Relaxed structures from a DFT study of As on Al's site in Al2O3 (R-3c)

They can include metastable forms and reference structures, such as a clean host or a free molecule. Learned potentials proposed many of the starting structures, and made any amorphous part.

A periodic cell (Al75AsO114), relaxed in r2SCAN:
190
Lattice="7.1392 9.6176 4.3319 11.8987 -1.3739 -4.3319 -4.7595 10.9915 -4.3319" pbc="T T T"
O 7.971 7.939 -7.614
O 5.272 9.735 -7.613
O 8.175 11.177 -7.614
As 7.138 9.617 -6.844
Al 7.147 6.82 -6.245
Al 4.711 11.009 -6.244
Al 9.557 11.023 -6.244
O 8.792 4.227 -5.411
O 6.211 5.476 -5.409
O 10.979 5.497 -5.417
O 4.026 6.754 -5.413
O 8.799 6.751 -5.407
O 1.65 8.351 -5.417
O 11.175 8.353 -5.413
O 3.826 9.612 -5.407
O 1.644 10.881 -5.411
O 11.189 10.884 -5.409
O 4.016 12.492 -5.409
O 8.791 12.489 -5.407
O 6.216 13.745 -5.413
O 10.98 13.744 -5.411
O 8.787 15.004 -5.417
O 6.413 8.273 -5.334
O 8.666 9.661 -5.333
O 6.337 10.918 -5.334
Al 7.141 4.116 -4.568
Al 11.902 4.139 -4.574
Al 0.013 8.232 -4.574
Al 4.744 8.234 -4.551
Al 9.534 8.235 -4.551
Al 2.374 12.366 -4.568
Al 7.138 12.383 -4.551
Al 11.902 12.37 -4.568
Al 9.502 16.481 -4.574
Al 11.89 1.426 -4.115
Al 4.758 5.492 -4.087
Al 9.517 5.493 -4.091
Al -2.332 9.598 -4.115
Al 2.377 9.619 -4.091
Al 7.139 9.617 -4.077
Al 11.902 9.618 -4.086
Al 4.756 13.742 -4.087
Al 9.521 13.739 -4.091
Al 11.857 17.828 -4.115
O 12.63 2.889 -3.257
O 12.627 5.395 -3.251
O 0.738 6.975 -3.251
O -1.435 8.226 -3.257
O 8.051 16.481 -3.251
O 10.22 17.738 -3.257
O 8.008 0.035 -3.237
O 10.249 1.256 -3.241
O 7.866 2.864 -3.248
O 5.682 4.12 -3.247
O 10.438 4.122 -3.25
O 3.108 5.386 -3.249
O 7.866 5.387 -3.247
O 5.475 6.968 -3.225
O 10.248 6.976 -3.243
O 3.297 8.246 -3.243
O 8.068 8.244 -3.232
O 12.818 8.242 -3.249
O 0.73 9.507 -3.25
O 5.485 9.499 -3.232
O 10.265 9.501 -3.224
O -1.658 11.103 -3.241
O 3.112 11.102 -3.248
O 7.863 11.109 -3.232
O 12.628 11.104 -3.247
O 0.927 12.364 -3.248
O 5.677 12.383 -3.225
O 10.439 12.362 -3.247
O 3.106 13.627 -3.247
O 7.872 13.63 -3.243
O 12.624 13.623 -3.248
O -1.594 13.656 -3.237
O 5.49 15.223 -3.249
O 10.248 15.222 -3.25
O 15.002 15.16 -3.237
O 12.824 16.491 -3.241
Al 4.757 2.753 -2.406
Al 9.517 2.75 -2.405
Al 14.282 2.757 -2.41
Al -2.374 6.861 -2.41
Al 2.382 6.871 -2.405
Al 7.137 6.871 -2.402
Al 11.896 6.871 -2.405
Al 0.002 10.991 -2.405
Al 4.761 10.992 -2.402
Al 9.518 10.989 -2.402
Al 14.274 10.987 -2.406
Al 2.385 15.112 -2.406
Al 7.139 15.11 -2.405
Al 11.897 15.111 -2.405
Al 9.508 19.233 -2.41
Al 4.759 0.003 -1.927
Al 2.385 4.133 -1.935
Al 7.14 4.126 -1.923
Al 11.897 4.126 -1.93
Al 0.003 8.242 -1.93
Al 4.759 8.244 -1.914
Al 9.518 8.243 -1.914
Al 14.266 8.243 -1.935
Al 2.382 12.362 -1.923
Al 7.14 12.365 -1.914
Al 11.894 12.364 -1.923
Al 16.655 12.364 -1.927
Al 0.002 16.485 -1.927
Al 4.766 16.476 -1.935
Al 9.515 16.484 -1.93
O 4.04 1.491 -1.083
O 1.465 2.768 -1.112
O 6.219 2.752 -1.081
O -0.729 4.02 -1.085
O 4.036 4.017 -1.086
O 8.79 4.013 -1.082
O 1.653 5.613 -1.085
O 6.412 5.608 -1.078
O 11.168 5.606 -1.086
O 15.92 5.602 -1.086
O 3.836 6.872 -1.078
O 8.596 6.868 -1.076
O 13.35 6.868 -1.086
O 1.65 8.133 -1.086
O 6.41 8.132 -1.073
O 11.168 8.13 -1.078
O 15.908 8.129 -1.111
O 4.03 9.73 -1.076
O 8.789 9.729 -1.073
O 13.54 9.73 -1.086
O 1.46 10.989 -1.082
O 6.217 10.991 -1.073
O 10.974 10.992 -1.078
O 15.725 10.996 -1.083
O 4.03 12.251 -1.078
O 8.791 12.253 -1.076
O 13.544 12.253 -1.081
O 1.653 13.846 -1.081
O 11.167 13.85 -1.082
O 6.412 13.85 -1.078
O 3.84 15.104 -1.087
O 8.598 15.113 -1.086
O 1.651 16.363 -1.083
O 6.414 16.37 -1.086
O 4.043 17.955 -1.112
O 6.225 19.229 -1.086
Al 2.404 1.407 -0.251
Al 16.617 9.622 -0.251
Al 2.396 17.823 -0.252
Al 4.761 5.501 -0.241
Al 9.52 5.495 -0.242
Al 2.378 9.616 -0.242
Al 7.139 9.617 -0.234
Al 11.893 9.616 -0.241
Al 4.763 13.735 -0.241
Al 9.518 13.741 -0.242
Al 4.782 2.759 0.242
Al 2.379 6.872 0.239
Al 7.14 6.868 0.245
Al 11.896 6.867 0.239
Al 4.757 10.991 0.245
Al 9.519 10.993 0.245
Al 14.256 11.005 0.242
Al 2.378 15.087 0.242
Al 7.142 15.112 0.239
O 5.499 4.244 1.082
O 3.305 5.503 1.083
O 8.063 5.492 1.08
O 5.489 6.765 1.09
O 10.25 6.755 1.076
O 3.104 8.354 1.076
O 7.866 8.354 1.09
O 12.619 8.354 1.083
O 5.681 9.619 1.09
O 10.434 9.615 1.09
O 3.104 10.88 1.08
O 7.869 10.878 1.09
O 12.612 10.884 1.082
O 5.493 12.472 1.09
O 10.25 12.48 1.08
O 3.305 13.724 1.082
O 8.062 13.743 1.076
O 5.492 14.994 1.083
Al 4.752 8.249 1.919
Al 9.517 8.234 1.919
Al 7.147 12.369 1.919
Al 7.139 9.617 2.412
O 6.221 8.245 3.273
O 8.786 9.508 3.273
O 6.409 11.098 3.273

A periodic cell (Al75AsO114, charge -2), relaxed in r2SCAN:
190
Lattice="7.1392 9.6176 4.3319 11.8987 -1.3739 -4.3319 -4.7595 10.9915 -4.3319" pbc="T T T"
O 8.04 7.828 -7.62
As 7.139 9.618 -7.565
O 5.138 9.73 -7.62
O 8.238 11.294 -7.62
Al 7.136 6.931 -6.21
Al 4.814 10.963 -6.21
Al 9.466 10.958 -6.209
O 8.792 4.225 -5.406
O 6.212 5.486 -5.413
O 10.98 5.503 -5.415
O 8.805 6.741 -5.395
O 4.018 6.75 -5.401
O 1.655 8.348 -5.415
O 11.182 8.348 -5.401
O 3.814 9.613 -5.395
O 1.642 10.882 -5.406
O 11.18 10.881 -5.413
O 4.024 12.485 -5.413
O 8.797 12.499 -5.395
O 10.982 13.745 -5.406
O 6.216 13.754 -5.401
O 8.782 15.001 -5.415
O 6.378 8.22 -5.248
O 8.729 9.657 -5.248
O 6.309 10.975 -5.248
Al 7.139 4.132 -4.575
Al 11.902 4.159 -4.571
Al 0.03 8.222 -4.571
Al 2.389 12.36 -4.575
Al 11.889 12.36 -4.575
Al 9.484 16.471 -4.571
Al 4.759 8.237 -4.535
Al 9.524 8.246 -4.535
Al 7.133 12.369 -4.535
Al 7.139 9.617 -4.286
Al 11.885 1.463 -4.129
Al 4.762 5.499 -4.084
Al 9.512 5.5 -4.088
Al -2.297 9.584 -4.129
Al 2.387 9.62 -4.088
Al 11.893 9.618 -4.084
Al 4.761 13.735 -4.084
Al 9.517 13.731 -4.088
Al 11.828 17.805 -4.129
O 12.629 2.913 -3.258
O 12.627 5.404 -3.25
O 0.746 6.971 -3.25
O -1.413 8.215 -3.257
O 8.044 16.477 -3.25
O 10.2 17.725 -3.258
O 7.974 0.063 -3.246
O 10.253 1.257 -3.245
O 7.866 2.875 -3.249
O 5.683 4.12 -3.248
O 10.434 4.127 -3.243
O 3.106 5.385 -3.247
O 7.863 5.393 -3.242
O 5.453 6.943 -3.175
O 10.253 6.971 -3.238
O 3.29 8.243 -3.238
O 8.077 8.245 -3.218
O 12.821 8.241 -3.247
O 0.736 9.509 -3.243
O 5.481 9.491 -3.218
O 10.298 9.495 -3.175
O -1.658 11.101 -3.245
O 3.119 11.103 -3.242
O 7.858 11.116 -3.218
O 12.627 11.105 -3.248
O 0.936 12.359 -3.249
O 5.665 12.415 -3.175
O 10.435 12.357 -3.242
O 3.106 13.627 -3.248
O 7.873 13.638 -3.238
O 12.614 13.618 -3.249
O -1.552 13.672 -3.246
O 14.995 15.117 -3.246
O 5.49 15.226 -3.247
O 10.246 15.216 -3.243
O 12.821 16.494 -3.245
Al 9.518 2.736 -2.396
Al 14.285 2.728 -2.409
Al 4.759 2.757 -2.404
Al -2.401 6.874 -2.409
Al 2.388 6.876 -2.4
Al 7.137 6.897 -2.404
Al 11.889 6.874 -2.4
Al -0.01 10.998 -2.396
Al 4.784 10.979 -2.404
Al 9.496 10.976 -2.404
Al 14.27 10.987 -2.404
Al 2.387 15.108 -2.404
Al 7.14 15.103 -2.4
Al 11.909 15.118 -2.396
Al 9.532 19.251 -2.409
Al 4.765 -0.003 -1.93
Al 2.387 4.139 -1.94
Al 7.145 4.136 -1.927
Al 11.895 4.122 -1.925
Al 0.001 8.246 -1.925
Al 14.26 8.241 -1.94
Al 4.777 8.253 -1.912
Al 9.501 8.254 -1.912
Al 7.138 12.345 -1.912
Al 2.388 12.353 -1.927
Al 11.883 12.364 -1.927
Al 16.657 12.372 -1.93
Al -0.005 16.483 -1.93
Al 4.77 16.472 -1.94
Al 9.52 16.484 -1.925
O 4.061 1.498 -1.087
O 1.467 2.784 -1.13
O 6.231 2.754 -1.081
O 4.044 4.026 -1.097
O 8.79 4.013 -1.08
O -0.728 4.063 -1.088
O 1.655 5.619 -1.086
O 6.419 5.606 -1.071
O 11.169 5.604 -1.083
O 15.882 5.582 -1.089
O 3.832 6.876 -1.071
O 8.601 6.868 -1.067
O 13.344 6.867 -1.086
O 1.647 8.134 -1.083
O 11.166 8.124 -1.071
O 15.892 8.122 -1.129
O 4.027 9.726 -1.067
O 13.529 9.733 -1.097
O 1.46 10.99 -1.08
O 10.973 11 -1.071
O 15.709 11.011 -1.087
O 4.024 12.246 -1.071
O 8.789 12.258 -1.067
O 13.536 12.263 -1.081
O 1.649 13.835 -1.081
O 11.167 13.849 -1.08
O 6.418 13.852 -1.071
O 3.843 15.094 -1.097
O 8.6 15.115 -1.083
O 1.646 16.342 -1.087
O 6.418 16.366 -1.086
O 4.057 17.946 -1.129
O 6.261 19.207 -1.089
O 6.414 8.135 -1.043
O 8.785 9.731 -1.043
O 6.218 10.986 -1.043
Al 2.435 1.443 -0.24
Al 4.765 5.503 -0.243
Al 9.52 5.495 -0.243
Al 2.378 9.616 -0.243
Al 11.889 9.619 -0.243
Al 16.571 9.631 -0.241
Al 4.763 13.731 -0.243
Al 9.518 13.741 -0.243
Al 2.411 17.779 -0.241
Al 7.139 9.617 -0.144
Al 4.803 2.762 0.244
Al 2.382 6.867 0.241
Al 11.899 6.873 0.241
Al 14.244 11.022 0.244
Al 2.37 15.068 0.244
Al 7.136 15.112 0.241
Al 7.141 6.875 0.252
Al 4.762 10.986 0.252
Al 9.513 10.991 0.252
O 5.508 4.241 1.081
O 3.299 5.491 1.083
O 8.064 5.487 1.081
O 5.474 6.746 1.075
O 10.257 6.754 1.072
O 3.1 8.349 1.072
O 7.861 8.343 1.119
O 12.633 8.356 1.083
O 5.674 9.629 1.119
O 10.458 9.611 1.075
O 3.099 10.881 1.081
O 7.881 10.88 1.119
O 12.61 10.893 1.081
O 5.485 12.495 1.075
O 10.253 12.484 1.081
O 3.298 13.718 1.081
O 8.059 13.75 1.072
O 5.484 15.006 1.083
Al 4.758 8.247 1.904
Al 9.516 8.241 1.904
Al 7.143 12.364 1.904
Al 7.139 9.618 2.691
O 6.159 8.122 3.215
O 8.924 9.517 3.215
O 6.333 11.214 3.215

A periodic cell (Al75AsO114, charge -4), relaxed in r2SCAN:
190
Lattice="7.1392 9.6176 4.3319 11.8987 -1.3739 -4.3319 -4.7595 10.9915 -4.3319" pbc="T T T"
O 5.224 9.716 -7.65
O 8.272 11.296 -7.618
As 7.503 8.803 -7.46
O 9.124 8.136 -6.731
Al 4.895 10.891 -6.27
Al 9.428 10.976 -6.262
Al 7.011 6.906 -6.168
O 8.79 4.155 -5.397
O 6.166 5.443 -5.399
O 10.98 5.488 -5.422
O 3.984 6.733 -5.376
O 11.226 8.341 -5.413
O 1.66 8.352 -5.427
O 3.818 9.604 -5.401
O 1.651 10.888 -5.411
O 11.186 10.889 -5.43
O 4.045 12.465 -5.421
O 8.801 12.534 -5.399
O 6.224 13.742 -5.405
O 10.994 13.766 -5.393
O 8.785 15.019 -5.426
O 8.669 6.536 -5.252
O 6.34 10.938 -5.262
O 6.336 8.178 -5.093
O 8.714 9.839 -5.101
Al 9.414 8.215 -4.932
Al 7.145 4.109 -4.568
Al 11.895 4.124 -4.575
Al 0.042 8.211 -4.599
Al 2.413 12.365 -4.585
Al 11.891 12.357 -4.585
Al 9.495 16.481 -4.577
Al 4.708 8.23 -4.505
Al 7.141 12.347 -4.549
Al 7.122 9.614 -4.224
Al 11.912 1.371 -4.07
Al 4.756 5.483 -4.077
Al -2.243 9.636 -4.066
Al 2.386 9.633 -4.098
Al 11.853 9.606 -4.092
Al 4.772 13.737 -4.096
Al 9.504 13.732 -4.104
Al 11.853 17.821 -4.088
Al 9.506 5.48 -4.036
O -1.497 11.25 -3.367
O 7.986 0.039 -3.258
O 10.256 1.248 -3.251
O 12.624 2.916 -3.261
O 5.678 4.101 -3.251
O 12.624 5.399 -3.258
O 0.807 6.943 -3.267
O -1.299 8.077 -3.35
O 12.826 8.242 -3.259
O 0.755 9.512 -3.253
O 12.63 11.099 -3.26
O 0.981 12.388 -3.256
O 10.432 12.36 -3.252
O -1.518 13.745 -3.26
O 5.49 15.23 -3.254
O 12.653 16.38 -3.28
O 8.039 16.485 -3.259
O 10.192 17.723 -3.26
O 7.865 2.847 -3.245
O 10.431 4.103 -3.236
O 7.844 5.344 -3.195
O 3.107 5.37 -3.243
O 10.267 6.945 -3.239
O 3.281 8.249 -3.231
O 8.069 8.238 -3.232
O 5.458 9.501 -3.181
O 3.125 11.111 -3.248
O 7.824 11.146 -3.175
O 5.658 12.416 -3.185
O 3.129 13.644 -3.244
O 7.861 13.646 -3.245
O 12.618 13.6 -3.244
O 10.197 15.201 -3.238
O 15.004 15.201 -3.242
O 5.422 6.911 -3.129
O 10.331 9.526 -3.143
Al 4.76 2.75 -2.413
Al 9.515 2.699 -2.396
Al 14.286 2.737 -2.425
Al -2.407 6.892 -2.386
Al 2.402 6.862 -2.395
Al 7.138 6.891 -2.42
Al 11.884 6.872 -2.417
Al 0.019 11.031 -2.414
Al 4.775 10.995 -2.404
Al 9.492 10.97 -2.433
Al 14.271 10.988 -2.413
Al 2.397 15.129 -2.4
Al 7.139 15.108 -2.411
Al 11.845 15.067 -2.398
Al 9.543 19.252 -2.42
Al 0.019 8.225 -1.961
Al 9.521 8.248 -2.034
Al 4.771 0.015 -1.941
Al 2.395 4.135 -1.939
Al 7.148 4.13 -1.917
Al 11.897 4.114 -1.931
Al 14.254 8.243 -1.949
Al 4.77 8.256 -1.9
Al 11.886 12.344 -1.936
Al 16.663 12.347 -1.92
Al 2.394 12.377 -1.932
Al 7.134 12.361 -1.916
Al 0.006 16.5 -1.918
Al 4.781 16.49 -1.94
Al 9.51 16.482 -1.934
O 1.478 2.791 -1.152
O 4.074 1.533 -1.125
O 6.247 2.759 -1.079
O -0.725 4.008 -1.081
O 4.06 4.045 -1.11
O 8.797 4.005 -1.075
O 1.657 5.612 -1.082
O 6.42 5.604 -1.055
O 11.172 5.593 -1.083
O 15.885 5.604 -1.107
O 3.827 6.881 -1.061
O 8.603 6.871 -1.086
O 13.344 6.866 -1.096
O 1.651 8.13 -1.09
O 6.411 8.135 -1.056
O 11.173 8.115 -1.084
O 15.877 8.13 -1.147
O 4.016 9.733 -1.064
O 8.79 9.727 -1.076
O 13.526 9.729 -1.109
O 1.473 11.005 -1.093
O 6.201 10.999 -1.056
O 10.979 11.009 -1.064
O 15.729 10.971 -1.095
O 13.543 12.244 -1.088
O 4.025 12.261 -1.068
O 8.787 12.262 -1.073
O 6.409 13.85 -1.068
O 11.146 13.827 -1.088
O 1.658 13.861 -1.085
O 3.851 15.116 -1.087
O 8.596 15.105 -1.091
O 1.669 16.382 -1.086
O 6.441 16.35 -1.119
O 4.084 17.962 -1.12
O 6.269 19.227 -1.1
Al 9.521 5.505 -0.251
Al 11.886 9.611 -0.259
Al 2.414 1.445 -0.242
Al 4.767 5.51 -0.232
Al 2.364 9.625 -0.249
Al 7.147 9.625 -0.229
Al 16.627 9.577 -0.232
Al 4.759 13.744 -0.229
Al 9.506 13.732 -0.242
Al 2.418 17.873 -0.214
Al 4.813 2.77 0.235
Al 2.375 6.871 0.242
Al 7.148 6.877 0.234
Al 11.896 6.879 0.226
Al 4.758 10.989 0.244
Al 9.52 10.988 0.226
Al 14.267 10.994 0.234
Al 2.372 15.121 0.248
Al 7.136 15.113 0.243
O 10.471 9.612 1.047
O 5.524 4.26 1.083
O 3.307 5.511 1.083
O 8.074 5.501 1.079
O 5.485 6.767 1.079
O 10.26 6.764 1.068
O 3.096 8.356 1.063
O 7.87 8.353 1.085
O 12.638 8.355 1.075
O 5.679 9.626 1.079
O 3.098 10.889 1.07
O 7.86 10.892 1.057
O 12.626 10.889 1.071
O 5.487 12.473 1.094
O 10.251 12.481 1.07
O 3.295 13.731 1.075
O 8.054 13.746 1.069
O 5.483 14.991 1.088
Al 4.746 8.262 1.921
Al 9.529 8.259 1.926
Al 7.157 12.361 1.935
Al 7.17 9.608 2.451
O 8.903 9.603 3.098
O 6.159 8.222 3.195
O 6.42 11.099 3.256

A periodic cell (Al75AsO114, charge -3, atomic moments summing to 0.6 μB), relaxed in r2SCAN:
190
Lattice="7.1392 9.6176 4.3319 11.8987 -1.3739 -4.3319 -4.7595 10.9915 -4.3319" pbc="T T T"
O 7.991 7.67 -7.602
As 7.412 9.583 -7.575
O 5.074 9.735 -7.611
O 8.251 11.415 -7.62
Al 7.103 6.916 -6.195
Al 4.856 10.93 -6.234
Al 9.448 10.936 -6.223
O 8.791 4.215 -5.4
O 6.201 5.477 -5.405
O 10.973 5.503 -5.419
O 4.011 6.748 -5.396
O 8.793 6.73 -5.383
O 1.645 8.35 -5.41
O 11.182 8.347 -5.396
O 3.809 9.613 -5.386
O 1.639 10.883 -5.404
O 11.182 10.879 -5.412
O 4.037 12.475 -5.415
O 8.802 12.5 -5.392
O 10.981 13.747 -5.407
O 6.22 13.754 -5.401
O 8.782 15.004 -5.417
O 6.336 10.964 -5.256
O 6.376 8.228 -5.248
O 8.762 9.674 -5.173
Al 7.138 4.128 -4.574
Al 11.899 4.165 -4.573
Al 0.006 8.24 -4.571
Al 2.401 12.355 -4.584
Al 11.878 12.355 -4.581
Al 9.493 16.473 -4.57
Al 4.756 8.241 -4.537
Al 9.529 8.233 -4.521
Al 7.138 12.365 -4.538
Al 7.146 9.614 -4.277
Al 11.86 1.477 -4.125
Al 4.757 5.5 -4.084
Al 9.508 5.494 -4.09
Al -2.363 9.64 -4.092
Al 2.382 9.618 -4.093
Al 11.89 9.617 -4.084
Al 4.766 13.73 -4.089
Al 9.512 13.729 -4.094
Al 11.85 17.822 -4.087
O 7.861 2.88 -3.25
O 12.622 2.942 -3.264
O 3.1 5.391 -3.251
O 12.624 5.415 -3.254
O -1.431 8.235 -3.254
O -1.592 11.142 -3.257
O 12.629 11.099 -3.25
O 0.957 12.366 -3.251
O 3.114 13.627 -3.252
O 12.603 13.601 -3.252
O -1.524 13.694 -3.255
O 10.188 17.712 -3.253
O 7.94 0.086 -3.246
O 10.241 1.271 -3.245
O 5.679 4.121 -3.25
O 10.428 4.13 -3.24
O 7.858 5.392 -3.24
O 5.452 6.942 -3.176
O 0.734 6.977 -3.25
O 10.252 6.965 -3.237
O 3.289 8.242 -3.238
O 8.077 8.238 -3.21
O 12.821 8.239 -3.249
O 0.738 9.51 -3.238
O 5.483 9.489 -3.219
O 10.312 9.485 -3.155
O 3.123 11.1 -3.244
O 7.853 11.119 -3.21
O 5.667 12.41 -3.18
O 10.431 12.351 -3.247
O 7.869 13.639 -3.24
O 14.984 15.03 -3.244
O 5.488 15.226 -3.248
O 10.233 15.207 -3.24
O 8.037 16.474 -3.25
O 12.792 16.455 -3.239
Al 9.512 2.73 -2.395
Al 14.279 2.718 -2.418
Al 4.757 2.758 -2.409
Al -2.422 6.875 -2.419
Al 2.38 6.881 -2.402
Al 7.134 6.896 -2.397
Al 11.888 6.876 -2.399
Al 0.011 11.009 -2.394
Al 4.787 10.977 -2.405
Al 9.495 10.97 -2.406
Al 14.271 10.973 -2.405
Al 2.388 15.106 -2.411
Al 7.135 15.103 -2.402
Al 11.891 15.101 -2.398
Al 9.545 19.259 -2.416
Al 4.76 -0.002 -1.931
Al 2.386 4.144 -1.948
Al 7.146 4.137 -1.929
Al 11.895 4.124 -1.928
Al -0.009 8.25 -1.93
Al 14.262 8.236 -1.943
Al 4.779 8.253 -1.91
Al 9.5 8.254 -1.903
Al 2.397 12.35 -1.934
Al 7.138 12.341 -1.911
Al 11.881 12.357 -1.933
Al 16.656 12.362 -1.93
Al -0.014 16.487 -1.932
Al 4.761 16.483 -1.935
Al 9.511 16.49 -1.924
O 1.469 2.796 -1.151
O 4.074 1.515 -1.095
O 6.241 2.757 -1.085
O 4.048 4.036 -1.108
O 8.791 4.011 -1.081
O -0.732 4.065 -1.089
O 1.653 5.625 -1.091
O 6.42 5.606 -1.071
O 11.17 5.601 -1.083
O 15.886 5.584 -1.084
O 3.83 6.878 -1.072
O 8.604 6.859 -1.07
O 13.343 6.865 -1.087
O 1.643 8.135 -1.087
O 11.169 8.116 -1.071
O 15.887 8.122 -1.141
O 4.019 9.725 -1.078
O 13.523 9.731 -1.107
O 1.464 10.989 -1.083
O 10.974 11.002 -1.077
O 15.709 11.002 -1.087
O 4.027 12.245 -1.075
O 8.794 12.265 -1.08
O 13.536 12.261 -1.086
O 1.647 13.825 -1.086
O 11.161 13.846 -1.084
O 6.417 13.852 -1.074
O 3.842 15.084 -1.107
O 8.593 15.119 -1.084
O 1.637 16.322 -1.096
O 6.408 16.368 -1.082
O 4.039 17.96 -1.132
O 6.253 19.214 -1.089
O 6.413 8.132 -1.044
O 8.785 9.731 -1.046
O 6.212 10.986 -1.048
Al 2.439 1.467 -0.24
Al 4.765 5.505 -0.243
Al 9.522 5.492 -0.24
Al 2.379 9.613 -0.245
Al 11.89 9.618 -0.247
Al 16.566 9.61 -0.216
Al 4.765 13.727 -0.243
Al 9.511 13.741 -0.247
Al 2.388 17.734 -0.235
Al 7.138 9.619 -0.109
Al 4.817 2.762 0.236
Al 2.381 6.87 0.241
Al 11.901 6.873 0.244
Al 9.514 10.992 0.246
Al 14.239 11.027 0.239
Al 2.36 15.028 0.238
Al 7.131 15.117 0.241
Al 7.142 6.879 0.255
Al 4.764 10.979 0.251
O 10.477 9.609 1.045
O 5.513 4.244 1.073
O 3.298 5.492 1.081
O 8.064 5.485 1.079
O 5.475 6.747 1.08
O 10.258 6.751 1.072
O 3.099 8.346 1.07
O 7.873 8.332 1.101
O 12.637 8.354 1.081
O 5.656 9.622 1.096
O 3.096 10.876 1.072
O 7.884 10.906 1.078
O 12.608 10.9 1.074
O 5.488 12.49 1.077
O 10.255 12.49 1.07
O 3.3 13.691 1.075
O 8.056 13.756 1.067
O 5.481 15.003 1.082
Al 9.521 8.249 1.895
Al 4.765 8.259 1.915
Al 7.151 12.349 1.898
Al 7.178 9.606 2.863
O 8.998 9.573 3.111
O 6.157 8.116 3.234
O 6.339 11.207 3.228
